Crystal record: La2Zn2CdGa2 (C2/m)

This crystal was built from La2Zn3Ga2 (C2/m) by replacing 33.3% of the Zn by Cd in an ordered pattern.

Method
Structure relaxed by r2SCAN in a DFT program. Relaxed separately: the hybrid HSE06 and PBEsol.

Computing times, on virtual CPUs of a shared Intel Xeon server
Method | k-points | One run
r2SCAN | 9×9×6 | 2.4 min on 2 CPUs
PBEsol | 9×9×6 | 3 min on 1 CPU
r2SCAN+SOC | 9×9×6 | 6.2 min on 4 CPUs
HSE06 | 7×7×5 | 1.9 min on 6 CPUs
HSE12 | 7×7×5 | 2 min on 6 CPUs
One run is the wall time to compute the 7-atom cell from scratch, at fixed geometry with those k-points, plus any analysis of its bands, orbitals and charges, which differs between methods.

HSE06 tends to make a metal's bands too wide and its moments too large, so a GGA is often nearer to measurement. The density of states is a broadened average over interpolated bands, and can be 20% or more from the value at the Fermi level itself.

Structure
The crystal is monoclinic (C2/m). Its primitive cell in JSON:
{"lattice_angstrom": [[5.4146, -2.2735, 0.0203], [5.4146, 2.2735, 0.0203], [-2.3312, 0.0, 6.3864]], "species": ["Cd", "Zn", "Zn", "Ga", "Ga", "La", "La"], "fractional": [[0.0, 0.0, 0.0], [0.0927, 0.0927, 0.4238], [0.9073, 0.9073, 0.5762], [0.3426, 0.3426, 0.7224], [0.6574, 0.6574, 0.2776], [0.3491, 0.3491, 0.238], [0.6509, 0.6509, 0.762]]}

Stability
At 0 K, the machine-learned potential SevenNet-0 finds no imaginary vibration in a supercell of 56 atoms. Its r2SCAN energy of mixing from La2Zn3Ga2 and La2Cd3Ga2 in the C2/m structure is −26 meV/atom.

Properties
Formation energy (eV/atom): r2SCAN gives −0.521, HSE06 gives −0.530, PBEsol gives −0.476
Volume per atom (Å³): r2SCAN gives 22.49, HSE06 gives 22.85, PBEsol gives 21.64
Bulk modulus (GPa): r2SCAN gives 64, PBEsol gives 66
Density of states within 0.4 eV of E_F (states/eV per atom): r2SCAN gives 0.53, HSE06 gives 0.45, PBEsol gives 0.59

It has no band gap in r2SCAN, and the states at the Fermi level are mainly La d and Ga p. It has none in HSE06 or HSE12 either.